NbSbTe8 (P4/m)

NbSbTe8 was derived from TaTe4 (P4/mcc) by replacing Ta by Nb, then making a 2 + 2 superlattice of Nb and Sb (001) planes.

VASP relaxed the cell in PBE, with PBE PAW potentials (Nb_sv, Sb, Te), a 450 eV cutoff, Gaussian smearing of 0.1 eV. A copy was also relaxed with the machine-learned potential PET-OMat-S.

Computing times, on virtual CPUs of a shared server
Method | k-points | One run
PBE (VASP) | 5×5×3 | 4.6 min on 4 CPUs
PET-OMat-S | n/a | under 1 s on 1 CPU
One run is the wall time to compute the 20-atom cell from scratch, at fixed geometry with those k-points, plus any analysis of its bands, orbitals and charges, which differs between methods.

The density of states is a broadened average over interpolated bands, and can be 20% or more from the value at the Fermi level itself.

data_NbSbTe8
_symmetry_space_group_name_H-M 'P4/m'
_symmetry_Int_Tables_number 83
_cell_length_a 6.56
_cell_length_b 6.56
_cell_length_c 15.269
_cell_angle_alpha 90
_cell_angle_beta 90
_cell_angle_gamma 90
loop_
_atom_site_label
_atom_site_fract_x
_atom_site_fract_y
_atom_site_fract_z
Te1 0.3214 0.1352 0.2725
Te2 0.1674 0.3606 0
Te3 0.1489 0.3313 0.5
Sb1 0 0 0.1251
Nb1 0 0 0.3972

Formation energy (eV/atom): PBE gives −0.120, PET-OMat-S gives −0.141
Volume per atom (Å³): PBE gives 32.86, PET-OMat-S gives 32.78
Density of states within 0.4 eV of E_F (states/eV per atom): PBE gives 0.39

It has no band gap in PBE, and the states at the Fermi level are mainly Te p and Nb d.

At 0 K, PET-OMat-S finds a vibration that is very soft or unstable.